Relaxed structures: SnSSe

Biaxial strain was applied to SnSSe in the (0001) plane. Positive strain is tensile. Indices refer to the conventional cell of the ordered crystal (P63mc). The atoms and the rest of the lattice relaxed, so that the only stress is the imposed one.

SnSSe (P63mc), -1.5% biaxial strain in the (0001) plane, relaxed in PBE+D3(BJ) (VASP):
{"group": "P6_3mc", "cell": {"a": 3.694, "c": 12.055}, "sites": [["S", "2a", 0, 0, 0.4978], ["Se", "2b", "1/3", "2/3", 0.2562], ["Sn", "2b", "1/3", "2/3", 0.621]]}

SnSSe (P63mc), -0.75% biaxial strain in the (0001) plane, relaxed in PBE+D3(BJ) (VASP):
{"group": "P6_3mc", "cell": {"a": 3.722, "c": 11.986}, "sites": [["S", "2a", 0, 0, 0.4978], ["Se", "2b", "1/3", "2/3", 0.2562], ["Sn", "2b", "1/3", "2/3", 0.621]]}

SnSSe (P63mc), +0.75% biaxial strain in the (0001) plane, relaxed in PBE+D3(BJ) (VASP):
{"group": "P6_3mc", "cell": {"a": 3.779, "c": 11.849}, "sites": [["S", "2a", 0, 0, 0.4979], ["Se", "2b", "1/3", "2/3", 0.2561], ["Sn", "2b", "1/3", "2/3", 0.621]]}

SnSSe (P63mc), +1.5% biaxial strain in the (0001) plane, relaxed in PBE+D3(BJ) (VASP):
{"group": "P6_3mc", "cell": {"a": 3.807, "c": 11.773}, "sites": [["S", "2a", 0, 0, 0.4979], ["Se", "2b", "1/3", "2/3", 0.2561], ["Sn", "2b", "1/3", "2/3", 0.621]]}

SnSSe (P63mc), +1.5% biaxial strain in the (0001) plane, other dimensions held, relaxed in PBE+D3(BJ) (VASP):
{"group": "P6_3mc", "cell": {"a": 3.807, "c": 11.92}, "sites": [["S", "2a", 0, 0, 0.4993], ["Se", "2b", "1/3", "2/3", 0.2546], ["Sn", "2b", "1/3", "2/3", 0.621]]}
